Crystal record: BaCoGa6 (P4/mmm)

BaCoGa6 was built from BaIrGa6 (P4/mmm) by replacing Ir by Co.

Structure relaxed by r2SCAN in the program VASP. Relaxed separately: PBEsol (VASP), the machine-learned potential SevenNet-0 and SG4 (VASP).

Computing times, on virtual CPUs of a shared Intel Xeon server
Method | k-points | One run
r2SCAN (VASP) | 8×8×5 | not given
r2SCAN (GPAW) | 8×8×5 | 1.9 min on 6 CPUs
PBEsol (VASP) | 8×8×5 | not given
SG4 (VASP) | 8×8×5 | not given
SevenNet-0 | n/a | under 1 s on 1 CPU
PBEsol+DMFT (w2dynamics) | 8×8×4 | not given
One run is the wall time to compute the 8-atom cell from scratch, at fixed geometry with those k-points, plus any analysis of its bands, orbitals and charges, which differs between methods. DMFT's k-points and times are for primitive cells, which can have fewer atoms, and one run covers its bands and all the iterations of its loop.

The properties listed below are for a state with no moment on Co. SG4 is a GGA for solids, built on the semiclassical atom's expansion to fourth order. The density of states is a broadened average over interpolated bands, and can be 20% or more from the value at the Fermi level itself.

The crystal is tetragonal, P4/mmm (No. 123), with a = 4.304 Å, c = 8.240 Å. Its sites are Ga 2h (1/2, 1/2, 0.158), 4i (0, 1/2, 0.345); Ba 1a (0, 0, 0); Co 1b (0, 0, 1/2).

Formation energy (eV/atom): r2SCAN gives −0.316, PBEsol gives −0.353, SevenNet-0 gives −0.346
Volume per atom (Å³): r2SCAN gives 19.08, PBEsol gives 18.64, SevenNet-0 gives 19.68, SG4 gives 18.59
Bulk modulus (GPa): SevenNet-0 gives 63
Density of states at E_F (states/eV per atom): r2SCAN gives 0.43, PBEsol gives 0.44, SG4 gives 0.44

It has no band gap in r2SCAN, and the states at the Fermi level are mainly Co d and Ga p. Dynamical mean-field theory (PBEsol+DMFT in w2dynamics; U = 7.3 eV and J = 0.88 eV on Co d) describes the paramagnet at 600 K. Such results depend on U and J. The paramagnet is a Fermi liquid. It has a mass enhancement of 1.3 and no large unscreened d moment.

At 0 K, SevenNet-0 finds no imaginary vibration in a supercell of 32 atoms.